Relaxed structures: In4P2AsSb

In In4P2AsSb, every As atom was replaced by N or Bi. Each began in the structure of In4P2AsSb, and the atoms and the lattice relaxed within its symmetry.

In4P2AsSb (P3m1), relaxed in SOGGA (VASP):
{"group": "P3m1", "cell": {"a": 4.276, "c": 14.109}, "sites": [["As", "1b", "1/3", "2/3", 0.6869], ["In", "1b", "1/3", "2/3", 0.5001], ["In", "1b", "1/3", "2/3", 0.9848], ["In", "1c", "2/3", "1/3", 0.2662], ["In", "1c", "2/3", "1/3", 0.7497], ["P", "1c", "2/3", "1/3", 0.4458], ["P", "1c", "2/3", "1/3", 0.9306], ["Sb", "1b", "1/3", "2/3", 0.1839]]}

In4P2AsSb (P3m1), relaxed in optB88-vdW (VASP):
{"group": "P3m1", "cell": {"a": 4.351, "c": 14.378}, "sites": [["As", "1b", "1/3", "2/3", 0.6868], ["In", "1b", "1/3", "2/3", 0.5003], ["In", "1b", "1/3", "2/3", 0.9855], ["In", "1c", "2/3", "1/3", 0.2657], ["In", "1c", "2/3", "1/3", 0.7498], ["P", "1c", "2/3", "1/3", 0.4452], ["P", "1c", "2/3", "1/3", 0.9305], ["Sb", "1b", "1/3", "2/3", 0.1843]]}

In4P2NSb (P3m1), relaxed in optB88-vdW (VASP):
{"group": "P3m1", "cell": {"a": 4.136, "c": 13.903}, "sites": [["In", "1b", "1/3", "2/3", 0.5303], ["In", "1b", "1/3", "2/3", 0.9736], ["In", "1c", "2/3", "1/3", 0.2798], ["In", "1c", "2/3", "1/3", 0.7226], ["N", "1b", "1/3", "2/3", 0.6874], ["P", "1c", "2/3", "1/3", 0.4625], ["P", "1c", "2/3", "1/3", 0.9111], ["Sb", "1b", "1/3", "2/3", 0.1806]]}

In4P2NSb (P3m1), relaxed in HSE06 (our DFT code):
{"group": "P3m1", "cell": {"a": 4.1, "c": 13.728}, "sites": [["In", "1b", "1/3", "2/3", 0.5304], ["In", "1b", "1/3", "2/3", 0.9736], ["In", "1c", "2/3", "1/3", 0.2794], ["In", "1c", "2/3", "1/3", 0.7226], ["N", "1b", "1/3", "2/3", 0.6872], ["P", "1c", "2/3", "1/3", 0.4626], ["P", "1c", "2/3", "1/3", 0.9113], ["Sb", "1b", "1/3", "2/3", 0.1809]]}

In4P2NSb (P3m1), relaxed in LDA (CP2K):
{"group": "P3m1", "cell": {"a": 4.053, "c": 13.625}, "sites": [["In", "1b", "1/3", "2/3", 0.5303], ["In", "1b", "1/3", "2/3", 0.9739], ["In", "1c", "2/3", "1/3", 0.2795], ["In", "1c", "2/3", "1/3", 0.7224], ["N", "1b", "1/3", "2/3", 0.6881], ["P", "1c", "2/3", "1/3", 0.4623], ["P", "1c", "2/3", "1/3", 0.9111], ["Sb", "1b", "1/3", "2/3", 0.1804]]}

In4P2BiSb (P3m1), relaxed in PBEsol (our DFT code):
{"group": "P3m1", "cell": {"a": 4.397, "c": 14.571}, "sites": [["Bi", "1b", "1/3", "2/3", 0.6827], ["In", "1b", "1/3", "2/3", 0.4826], ["In", "1b", "1/3", "2/3", 0.9913], ["In", "1c", "2/3", "1/3", 0.2594], ["In", "1c", "2/3", "1/3", 0.7683], ["P", "1c", "2/3", "1/3", 0.4354], ["P", "1c", "2/3", "1/3", 0.9429], ["Sb", "1b", "1/3", "2/3", 0.1854]]}

In4P2BiSb (P3m1), relaxed in SOGGA (VASP):
{"group": "P3m1", "cell": {"a": 4.38, "c": 14.511}, "sites": [["Bi", "1b", "1/3", "2/3", 0.6824], ["In", "1b", "1/3", "2/3", 0.4822], ["In", "1b", "1/3", "2/3", 0.991], ["In", "1c", "2/3", "1/3", 0.2596], ["In", "1c", "2/3", "1/3", 0.7685], ["P", "1c", "2/3", "1/3", 0.4357], ["P", "1c", "2/3", "1/3", 0.9432], ["Sb", "1b", "1/3", "2/3", 0.1853]]}

In4P2BiSb (P3m1), relaxed in optB88-vdW (VASP):
{"group": "P3m1", "cell": {"a": 4.457, "c": 14.803}, "sites": [["Bi", "1b", "1/3", "2/3", 0.6828], ["In", "1b", "1/3", "2/3", 0.483], ["In", "1b", "1/3", "2/3", 0.9918], ["In", "1c", "2/3", "1/3", 0.2592], ["In", "1c", "2/3", "1/3", 0.7681], ["P", "1c", "2/3", "1/3", 0.435], ["P", "1c", "2/3", "1/3", 0.9426], ["Sb", "1b", "1/3", "2/3", 0.1855]]}

In4P2BiSb (P3m1), relaxed in HSE06 (our DFT code):
{"group": "P3m1", "cell": {"a": 4.416, "c": 14.624}, "sites": [["Bi", "1b", "1/3", "2/3", 0.6835], ["In", "1b", "1/3", "2/3", 0.484], ["In", "1b", "1/3", "2/3", 0.9918], ["In", "1c", "2/3", "1/3", 0.2593], ["In", "1c", "2/3", "1/3", 0.7668], ["P", "1c", "2/3", "1/3", 0.4351], ["P", "1c", "2/3", "1/3", 0.9417], ["Sb", "1b", "1/3", "2/3", 0.1858]]}

In4P2BiSb (P3m1), relaxed in LDA (CP2K):
{"group": "P3m1", "cell": {"a": 4.362, "c": 14.444}, "sites": [["Bi", "1b", "1/3", "2/3", 0.6831], ["In", "1b", "1/3", "2/3", 0.4835], ["In", "1b", "1/3", "2/3", 0.9914], ["In", "1c", "2/3", "1/3", 0.2593], ["In", "1c", "2/3", "1/3", 0.7672], ["P", "1c", "2/3", "1/3", 0.4357], ["P", "1c", "2/3", "1/3", 0.9423], ["Sb", "1b", "1/3", "2/3", 0.1855]]}
